HfTa3Se5O3 (Pmm2)

This crystal was built from HfV3O8 (Pmmm; itself made from VO2 by substitution) by replacing V by Ta, then replacing 62.5% of the O by Se in an ordered pattern.

Method
PBEsol: plane-wave DFT, gave the structure
MACE-MPA-0: machine-learned potential, relaxed for itself

Computing times, on virtual CPUs of a shared Intel Xeon (Granite Rapids) server
Method | k-points | One run
PBEsol | 10×4×4 | 4.1 min on 1 CPU
r2SCAN | 10×4×4 | 4.8 min on 1 CPU
MACE-MPA-0 | n/a | under 1 s on 1 CPU
One run is the wall time to compute the 12-atom cell from scratch, at fixed geometry with those k-points, plus any analysis of its bands, orbitals and charges, which differs between methods.

A machine-learned potential finds that this structure, once disturbed, distorts and gains at least 17 meV per atom. The density of states is a broadened average over interpolated bands, and can be 20% or more from the value at the Fermi level itself.

Properties
Method | Formation energy (eV/atom) | Volume per atom (Å³) | Density of states within 0.4 eV of E_F (states/eV per atom)
PBEsol | −1.430 | 19.25 | 0.29
MACE-MPA-0 | −1.464 | 20.00 | n/a

It has no band gap in PBEsol, and the states at the Fermi level are mainly Ta d.

Stability
At 0 K, MACE-MPA-0 finds it unstable, with imaginary vibration at the zone centre (down to 103i cm⁻¹).

Structure
The crystal is orthorhombic (Pmm2). Its primitive cell in extended XYZ format, in Å:
12
Lattice="0 0 -3.3338 0 -8.9209 0 -7.7683 0 0" pbc="T T T"
O -5.274 0 0
O -2.795 0 0
O -1.592 -4.46 0
Se -3.817 -2.549 -1.667
Se -3.817 -6.372 -1.667
Se -6.228 -4.46 0
Se -0.153 -7.181 -1.667
Se -0.153 -1.74 -1.667
Ta -7.158 0 0
Ta -3.764 0 -1.667
Ta -3.657 -4.46 0
Hf -0.435 -4.46 -1.667